HgP2Cr2O8 (Fddd)

The starting structure is that of Pd2HgP2O8 (Fddd), with Pd replaced by Cr.

Method
VASP relaxed the atoms and the lattice in PBE+U, with PBE PAW potentials (O, P, Cr_pv, Hg), a 520 eV cutoff, Gaussian smearing of 0.05 eV, U = 3.7 eV on Cr d and 4×4×4 k-points along the computed cell's own vectors. r2SCAN was run once at that geometry, with no U, from the same starting spins. Its potential for Cr has the 3p shell in the core. The spins are collinear and spin–orbit coupling is left out, so no moment has an orbital part. An atom's moment is the part within a sphere round it, so the atoms' moments needn't add up to the cell's. In a test, such moments on V to Ni lay typically 0.2 to 0.4 μB from measured ordered moments. In a test, a search of spin orders like the one below ended with antiparallel spins for three in four known antiferromagnets, and with parallel ones for seven in eight ferromagnets.

Computing times, on virtual CPUs of a shared Intel Xeon server
Method | k-points | Work | Runs | Total CPU time
PBE+U (VASP) | 4×4×4 | 1 cell of 26 atoms, relaxed | 6 | 4.2 h
r2SCAN (VASP) | 4×4×4 | 1 cell of 26 atoms, fixed geometry | 1 | 2 h
A total includes any relaxation, mostly from another method's geometry, and further runs for band edges, spin states, other properties or references, whose cells and meshes can differ.

The PBE+U formation energy is against the pure elements, each relaxed by the same method but with no U on Cr. It includes the fitted corrections of Wang et al. (2021) that the Materials Project uses: −0.687 eV for each O and −1.999 eV for each Cr. In a test on known compounds, such values lay typically 0.05 eV per atom from measured enthalpies, and over 0.18 in one case of ten. It doesn't show whether the crystal is stable against other compounds.

Structure
The crystal is orthorhombic (Fddd). Its 26-atom cell in JSON:
{"lattice_angstrom": [[0.0, 5.8585, 8.0974], [3.5318, 0.0, 8.0974], [3.5318, 5.8585, 0.0]], "species": ["O", "O", "O", "O", "O", "O", "O", "O", "O", "O", "O", "O", "O", "O", "O", "O", "P", "P", "P", "P", "Cr", "Cr", "Cr", "Cr", "Hg", "Hg"], "fractional": [[0.7262, 0.0726, 0.7824], [0.4188, 0.7824, 0.0726], [0.7824, 0.4188, 0.7262], [0.0726, 0.7262, 0.4188], [0.5238, 0.1774, 0.4676], [0.8312, 0.4676, 0.1774], [0.4676, 0.8312, 0.5238], [0.1774, 0.5238, 0.8312], [0.1245, 0.8991, 0.593], [0.3834, 0.593, 0.8991], [0.593, 0.3834, 0.1245], [0.8991, 0.1245, 0.3834], [0.1255, 0.3509, 0.657], [0.8666, 0.657, 0.3509], [0.657, 0.8666, 0.1255], [0.3509, 0.1255, 0.8666], [0.955, 0.955, 0.545], [0.545, 0.545, 0.955], [0.295, 0.295, 0.705], [0.705, 0.705, 0.295], [0.125, 0.625, 0.125], [0.125, 0.125, 0.625], [0.125, 0.125, 0.125], [0.625, 0.125, 0.125], [0.75, 0.75, 0.75], [0.5, 0.5, 0.5]]}

Spin moments in μB, in the same order of atoms:
PBE+U: 0.02 0.02 −0.02 −0.02 0.02 0.02 −0.02 −0.02 −0.02 −0.02 0.02 0.02 −0.02 −0.02 0.02 0.02 0.00 0.00 0.00 0.00 3.69 3.69 −3.69 −3.69 0.00 0.00
r2SCAN: 0.01 0.01 −0.01 −0.01 0.01 0.01 −0.01 −0.01 −0.02 −0.02 0.02 0.02 −0.02 −0.02 0.02 0.02 0.00 0.00 0.00 0.00 3.65 3.65 −3.65 −3.65 0.00 0.00

Results
Property | Method and value
Net spin moment of the 26-atom cell | PBE+U gives 0.00 μB, r2SCAN gives 0.00 μB
Formation energy | PBE+U gives −2.233 eV/atom
Volume | PBE+U gives 12.89 Å³ per atom

In PBE+U the state given has antiparallel spins that cancel, and a gap at the computed k-points. Its spins started with sizes of 4 μB on Cr. The crystal was first relaxed from a start with parallel spins, and two other patterns of signs were then tried at that geometry. The lower lay 42 meV per atom of Cr below the first state, so it was relaxed in its turn and is the one given. The first had parallel spins, with a net moment of 16.00 μB for this cell. An order that wasn't tried may lie lower. The relaxation kept the symmetry of the atoms and their starting spins. Any distortions of under 0.02 Å were then averaged out.